Relaxed structures: CoSi

One point defect at a time was put into CoSi: Si vacancy; Co vacancy; B interstitial. The perfect cell has 32 atoms. Its lattice was held, and the atoms relaxed.

A neutral Si vacancy in CoSi (P213), 32-atom cell, spin-polarized, relaxed in PBE (Quantum ESPRESSO):
{"group": "R3", "cell": {"a": 12.526, "c": 7.671}, "sites": [["Co", "3a", 0, 0, 0.1453], ["Co", "9b", 0.045, 0.7001, 0.9529], ["Co", "9b", 0.048, 0.2054, 0.9567], ["Co", "9b", 0.1339, 0.014, 0.6151], ["Co", "9b", 0.1562, 0.4538, 0.9497], ["Co", "9b", 0.1657, 0.3334, 0.4766], ["Si", "9b", 0.0217, 0.8862, 0.3872], ["Si", "9b", 0.0227, 0.3871, 0.3863], ["Si", "9b", 0.03, 0.8176, 0.7245], ["Si", "9b", 0.1658, 0.8314, 0.1759], ["Si", "9b", 0.1914, 0.7163, 0.7122]]}

A neutral Co vacancy in CoSi (P213), 32-atom cell, relaxed in PBE (Quantum ESPRESSO):
{"group": "R3", "cell": {"a": 12.526, "c": 7.671}, "sites": [["Co", "9b", 0.0479, 0.1998, 0.9535], ["Co", "9b", 0.0481, 0.7021, 0.9501], ["Co", "9b", 0.1322, 0.0137, 0.6197], ["Co", "9b", 0.1582, 0.4552, 0.9504], ["Co", "9b", 0.1656, 0.3336, 0.4775], ["Si", "3a", 0, 0, 0.8555], ["Si", "9b", 0.0017, 0.5011, 0.8429], ["Si", "9b", 0.0206, 0.3859, 0.3857], ["Si", "9b", 0.0223, 0.8857, 0.3867], ["Si", "9b", 0.0313, 0.8116, 0.7167], ["Si", "9b", 0.1912, 0.7159, 0.7166]]}

A neutral B interstitial in CoSi (P213), 32-atom cell, relaxed in PBE (Quantum ESPRESSO):
{"group": "R3", "cell": {"a": 12.526, "c": 7.671}, "sites": [["B", "3a", 0, 0, 0.4524], ["Co", "3a", 0, 0, 0.1786], ["Co", "9b", 0.0444, 0.7027, 0.9514], ["Co", "9b", 0.0495, 0.1994, 0.9531], ["Co", "9b", 0.1309, 0.0167, 0.6163], ["Co", "9b", 0.1485, 0.4494, 0.9515], ["Co", "9b", 0.1682, 0.3395, 0.4825], ["Si", "3a", 0, 0, 0.8552], ["Si", "9b", 0.02, 0.3861, 0.3879], ["Si", "9b", 0.0257, 0.8649, 0.3771], ["Si", "9b", 0.035, 0.8151, 0.721], ["Si", "9b", 0.1664, 0.3357, 0.1758], ["Si", "9b", 0.1904, 0.7195, 0.7217]]}
